Relaxed structures: Pt2NI

In Pt2NI, every I atom was replaced by Cl or Br. Each began in the structure of Pt2NI, and the atoms and the lattice relaxed within its symmetry.

Pt2NBr (P-4m2), held on the lattice of Pt2NI, relaxed in PBEsol (Quantum ESPRESSO) (doubtful):
{"group": "P-4m2", "cell": {"a": 3.347, "c": 6.535}, "sites": [["Br", "1d", 0, 0, 0.5], ["N", "1a", 0, 0, 0], ["Pt", "2g", 0, 0.5, 0.8113]]}
